Relaxed structures: KNp2Se6

In KNp2Se6, every Se atom was replaced by S or Te. Each began in the structure of KNp2Se6, and the atoms and the lattice relaxed within its symmetry.

KNp2Se6 (Immm), spin-polarized, relaxed in r2SCAN:
{"group": "Immm", "cell": {"a": 4.196, "b": 5.728, "c": 21.43}, "sites": [["K", "2a", 0, 0, 0], ["Np", "4j", 0, 0.5, 0.1842], ["Se", "4i", 0, 0, 0.2217], ["Se", "8l", 0, 0.2068, 0.3983]]}

KNp2S6 (Immm), spin-polarized, relaxed in r2SCAN:
{"group": "Immm", "cell": {"a": 4.062, "b": 5.481, "c": 20.298}, "sites": [["K", "2a", 0, 0, 0], ["Np", "4j", 0, 0.5, 0.185], ["S", "4i", 0, 0, 0.2219], ["S", "8l", 0, 0.1899, 0.3993]]}

KNp2Te6 (Immm), spin-polarized, relaxed in r2SCAN:
{"group": "Immm", "cell": {"a": 4.418, "b": 6.235, "c": 23.274}, "sites": [["K", "2a", 0, 0, 0], ["Np", "4j", 0, 0.5, 0.1823], ["Te", "4i", 0, 0, 0.2217], ["Te", "8l", 0, 0.2219, 0.398]]}
